Computed properties of Li2IrO3 (C2/m)

Li2IrO3 was modelled from Na2CO3 (C2/m) by replacing Na by Li, then replacing C by Ir.

Structure relaxed by PBEsol in the program VASP. Also run on that structure: the hybrid HSE06@PBE (GPAW).

Computing times, on virtual CPUs of a shared server
Method | k-points | One run
PBEsol (VASP) | 6×6×5 | not given
r2SCAN (VASP) | 6×6×5 | not given
HSE06@PBE (GPAW) | 4×4×3 | 6.3 min on 8 CPUs
One run is the wall time to compute the 12-atom cell from scratch, at fixed geometry with those k-points, plus any analysis of its bands, orbitals and charges, which differs between methods.

The cell's proportions changed by 24% as it relaxed. A machine-learned potential finds that this structure, once disturbed, distorts and gains at least 12 meV per atom. Spin-orbit coupling is left out of the properties listed below, though the crystal holds Ir. Bulk Li2IrO3 was computed with parallel spins. At its relaxed geometry under PBEsol, one antiparallel start ends within 15 meV per magnetic atom, so the true order is left open.

The crystal is monoclinic (C2/m). Its primitive cell in extended XYZ format, in Å:
12
Lattice="4.9395 -2.9872 0.264 4.9395 2.9872 0.264 -1.1765 0 5.1154" pbc="T T T"
Ir 2.554 0 4.045
Ir 6.148 0 1.599
O 0.771 0 4.43
O 5.498 1.659 1.759
O 3.205 1.659 3.885
O 5.498 -1.659 1.759
O 3.205 -1.659 3.885
O 7.932 0 1.213
Li 6.648 0 4.333
Li 2.055 0 1.31
Li 0 0 0
Li -0.588 0 2.558

Property | PBEsol | HSE06@PBE
Band gap (eV) | 0.13 | 1.68
Formation energy (eV/atom) | −1.094 | n/a
Spin moment per atom (μB) | 0.17 | 0.17
Volume per atom (Å³) | 12.73 | n/a

The PBEsol gap is so narrow that the bands may be crossed or inverted. Local-orbital LDA in the program SIESTA has no result, as its relaxation didn't settle in 14 steps.

The measured band gap is 0.34 eV at 295 K (Hermann et al., 2017; one of 2 reports), while HSE06@PBE gives 1.68 eV.

At 0 K, the machine-learned potential PET-OMat-S finds it unstable, with imaginary vibration at the zone centre (down to 151i cm⁻¹).